Relaxed structures: InGa4Sb5

In InGa4Sb5, one Ga atom in 12 was replaced by Si, Hg or Pb. All runs used one cell of 30 atoms, in which the atoms and the lattice relaxed.

Si substituting for Ga in InGa4Sb5 (I-4), 1 in 12, relaxed in r2SCAN:
30
Lattice="-9.8336 0.0015 0.0037 0.0015 -9.8524 0.0185 4.9125 4.9079 9.3482" pbc="T T T"
Ga -7.936 -3.939 0.015
Ga -3.933 -1.935 0.005
Sb -6.994 -5.971 1.501
Sb -2.901 -3.904 1.475
Sb -4.891 0.009 1.562
Sb -1.001 -7.792 1.669
Sb -8.806 -2.047 1.66
Si 0.981 -6.872 3.126
Ga -0.99 -3.014 3.095
Ga -6.841 -0.971 3.104
In -4.933 -4.92 3.159
Ga -2.96 0.969 3.15
Sb -2.037 -1.067 4.595
Sb 2.022 1.053 4.575
Sb 0.003 -4.964 4.672
Sb -3.888 -6.982 4.778
Sb -5.966 -2.855 4.78
Ga -3.936 -1.946 6.237
In -0.014 -0.015 6.25
Ga -5.9 1.961 6.238
Ga -1.933 -5.964 6.262
Ga 1.945 -3.963 6.254
Sb -2.856 -3.908 7.689
Sb 2.872 3.894 7.723
Sb -4.935 -0.006 7.778
Sb 1.027 -2.067 7.897
Sb -1.039 2.017 7.909
In -4.875 -4.944 9.361
Ga -0.989 -3.027 9.363
Ga 2.989 -0.983 9.357

Si substituting for Ga in InGa4Sb5 (I-4), 1 in 12, relaxed in PBEsol:
30
Lattice="-9.7906 0.0022 0.0037 0.0022 -9.8095 0.0118 4.8907 4.8925 9.313" pbc="T T T"
Ga -5.877 -7.898 0.011
Ga -7.907 -3.92 0.012
Ga -3.914 -1.925 0.006
Sb -6.962 -5.942 1.491
Sb -2.891 -3.89 1.466
Sb -4.866 0.012 1.554
Sb -0.994 -7.76 1.655
Sb -8.769 -2.036 1.653
Si 0.977 -6.84 3.109
In -4.916 -4.893 3.144
Ga -0.988 -3.004 3.082
Ga -6.81 -0.961 3.087
Ga -2.944 0.968 3.138
Sb -2.024 -1.062 4.576
Sb 2.014 1.051 4.556
Sb 0.004 -4.942 4.652
Sb -3.872 -6.947 4.751
Sb -5.94 -2.836 4.76
Ga -1.923 -5.938 6.232
Ga 1.934 -3.94 6.224
Ga -3.917 -1.933 6.211
In -0.014 -0.008 6.223
Ga -5.877 1.961 6.213
Sb -2.84 -3.888 7.653
Sb -4.914 -0.001 7.742
Sb 2.86 3.885 7.695
Sb 1.022 -2.052 7.863
Sb -1.033 2.01 7.882
In -4.851 -4.915 9.319
Ga 2.977 -0.974 9.317

Si substituting for Ga in InGa4Sb5 (I-4), 1 in 12, relaxed in HSE06:
30
Lattice="-9.8446 0.0038 -0.0065 0.0038 -9.8625 0.0115 4.9265 4.9184 9.35" pbc="T T T"
Ga -7.943 -3.943 0.005
Ga -3.938 -1.939 0.001
Sb -6.998 -5.975 1.496
Sb -2.904 -3.909 1.474
Sb -8.816 -2.042 1.644
Sb -4.895 0.012 1.555
Sb -0.993 -7.799 1.659
Si 0.984 -6.881 3.12
In -4.938 -4.925 3.148
Ga -0.988 -3.013 3.093
Ga -6.849 -0.97 3.094
Ga -2.96 0.974 3.144
Sb -2.028 -1.058 4.594
Sb 2.028 1.057 4.574
Sb 0.015 -4.966 4.662
Sb -3.886 -6.98 4.761
Sb -5.962 -2.857 4.764
Ga -1.927 -5.963 6.249
Ga 1.955 -3.963 6.248
Ga -3.933 -1.946 6.227
In -0.007 -0.008 6.243
Ga -5.902 1.969 6.227
Sb -2.853 -3.908 7.684
Sb 2.886 3.905 7.727
Sb -4.93 -0.001 7.768
Sb 1.035 -2.058 7.885
Sb -1.028 2.023 7.899
In -4.874 -4.942 9.348
Ga -0.98 -3.021 9.353
Ga 2.998 -0.978 9.353

Hg substituting for Ga in InGa4Sb5 (I-4), 1 in 12, relaxed in r2SCAN:
30
Lattice="-9.9006 0.019 0.0015 0.019 -9.867 0.0004 4.9394 4.9237 9.3032" pbc="T T T"
Ga -7.903 -3.932 0.003
In -0.042 -0.002 0.014
Sb -6.908 -5.933 1.412
Sb -2.85 -3.874 1.461
Sb -4.992 -0.008 1.548
Sb -1.113 -7.834 1.609
Sb -8.855 -2.038 1.635
Hg 1.011 -6.864 3.118
In -4.893 -4.94 3.081
Ga -0.983 -2.943 3.118
Ga -6.894 -1.023 3.129
Ga -3.062 0.999 3.084
Sb -2.082 -0.99 4.554
Sb 2.106 0.949 4.601
Sb -0.037 -4.849 4.694
Sb -5.959 -2.92 4.733
Sb -3.902 -6.979 4.756
Ga -1.952 -5.872 6.219
Ga 1.958 -3.95 6.206
Ga -3.961 -1.934 6.199
In -0.004 -0.001 6.194
Ga -5.93 1.91 6.218
Sb 2.874 3.871 7.643
Sb -2.918 -3.882 7.695
Sb 1.045 -2.052 7.822
Sb -4.926 -0.005 7.783
Sb -1.034 2.077 7.814
Ga -0.968 -2.991 9.281
Ga 2.991 -0.99 9.302
Ga 0.981 2.992 9.299

Hg substituting for Ga in InGa4Sb5 (I-4), 1 in 12, relaxed in PBEsol:
30
Lattice="-9.8576 0.0179 0.0008 0.0179 -9.8249 -0.0008 4.9191 4.9043 9.2568" pbc="T T T"
Ga -7.869 -3.916 0.002
In -0.045 -0.002 0.012
Sb -6.883 -5.909 1.411
Sb -2.835 -3.858 1.454
Sb -4.972 -0.009 1.54
Sb -1.102 -7.799 1.605
Sb -8.818 -2.03 1.624
Hg 1.005 -6.835 3.101
In -4.869 -4.919 3.064
Ga -0.979 -2.929 3.104
Ga -6.865 -1.02 3.111
Ga -3.051 0.998 3.067
Sb -2.072 -0.982 4.53
Sb 2.092 0.95 4.573
Sb -3.885 -6.949 4.733
Sb -0.033 -4.832 4.665
Sb -5.931 -2.909 4.708
Ga -1.942 -5.846 6.186
Ga 1.949 -3.932 6.172
Ga -3.942 -1.925 6.167
In -0.004 -0.001 6.163
Ga -5.905 1.9 6.186
Sb 2.862 3.855 7.604
Sb -2.907 -3.866 7.657
Sb -4.903 -0.005 7.744
Sb 1.04 -2.042 7.783
Sb -1.027 2.068 7.775
Ga -0.965 -2.978 9.235
Ga 2.979 -0.986 9.254
Ga 0.978 2.98 9.255

Pb substituting for Ga in InGa4Sb5 (I-4), 1 in 12, relaxed in r2SCAN:
30
Lattice="-9.9282 0.0145 0.003 0.0145 -9.9136 -0.0006 4.954 4.9501 9.4171" pbc="T T T"
Ga -3.97 -1.941 0.005
Sb -6.821 -5.911 1.336
Sb -1.22 -7.926 1.536
Sb -2.866 -3.891 1.484
Sb -4.999 -0.013 1.572
Sb -8.88 -2.054 1.651
Pb 1.01 -6.9 3.144
Ga -0.998 -2.932 3.124
Ga -6.898 -1.06 3.135
In -4.884 -4.952 3.151
Ga -3.096 0.99 3.156
Sb -2.091 -0.999 4.607
Sb -3.918 -7.013 4.819
Sb -0.088 -4.758 4.845
Sb -5.977 -2.932 4.79
Sb 2.155 0.84 4.751
Ga -1.987 -5.91 6.324
Ga 1.991 -3.948 6.308
Ga -3.974 -1.941 6.264
In -0.046 -0.019 6.3
Ga -5.922 1.932 6.325
Sb 2.873 3.885 7.742
Sb -2.934 -3.892 7.783
Sb 1.047 -2.058 7.924
Sb -4.936 -0.012 7.872
Sb -1.031 2.097 7.918
Ga -0.956 -3.044 9.373
Ga 2.983 -0.957 9.395
Ga -2.988 1.027 9.388
In 4.928 4.915 9.394

Pb substituting for Ga in InGa4Sb5 (I-4), 1 in 12, relaxed in PBEsol:
30
Lattice="-9.8728 0.023 -0.0014 0.023 -9.8829 0.0074 4.9262 4.9229 9.3787" pbc="T T T"
Ga -3.944 -1.931 0.011
Sb -6.79 -5.885 1.335
Sb -1.196 -7.898 1.531
Sb -2.855 -3.88 1.48
Sb -8.831 -2.037 1.642
Sb -4.963 -0.005 1.564
Pb 1.011 -6.885 3.138
In -4.859 -4.934 3.148
Ga -0.989 -2.933 3.113
Ga -6.855 -1.048 3.118
Ga -3.068 0.986 3.149
Sb -2.071 -1.004 4.589
Sb 2.135 0.842 4.729
Sb -3.889 -6.99 4.799
Sb -0.076 -4.758 4.823
Sb -5.942 -2.913 4.77
Ga -3.944 -1.938 6.24
Ga -1.966 -5.909 6.302
Ga 1.992 -3.945 6.291
In -0.046 -0.026 6.283
Ga -5.888 1.933 6.298
Sb -2.905 -3.885 7.744
Sb 2.858 3.868 7.713
Sb -4.909 -0.013 7.829
Sb 1.044 -2.059 7.897
Sb -1.023 2.08 7.889
Ga -0.949 -3.047 9.344
Ga -2.981 1.023 9.35
Ga 2.974 -0.958 9.359
In 4.911 4.886 9.354

Pb substituting for Ga in InGa4Sb5 (I-4), 1 in 12, relaxed in HSE06:
30
Lattice="-9.9298 0.0144 0.0022 0.0144 -9.9176 0.0028 4.9556 4.9489 9.4174" pbc="T T T"
Ga -3.971 -1.944 0.001
Sb -6.826 -5.914 1.346
Sb -1.213 -7.927 1.539
Sb -2.876 -3.894 1.49
Sb -8.885 -2.051 1.65
Sb -4.997 -0.014 1.571
Pb 1.01 -6.907 3.149
Ga -0.999 -2.936 3.127
Ga -6.902 -1.057 3.137
In -4.891 -4.956 3.151
Ga -3.089 0.989 3.155
Sb -2.087 -1.002 4.615
Sb -3.92 -7.014 4.814
Sb -0.086 -4.764 4.842
Sb -5.975 -2.934 4.788
Sb 2.149 0.841 4.754
Ga -1.988 -5.913 6.322
Ga 1.995 -3.951 6.309
Ga -3.973 -1.947 6.27
In -0.043 -0.026 6.302
Ga -5.92 1.928 6.322
Sb 2.881 3.887 7.744
Sb -2.936 -3.901 7.791
Sb 1.046 -2.061 7.923
Sb -4.936 -0.014 7.876
Sb -1.03 2.09 7.91
Ga -0.953 -3.047 9.377
Ga 2.98 -0.959 9.398
Ga -2.984 1.025 9.392
In 4.927 4.916 9.398
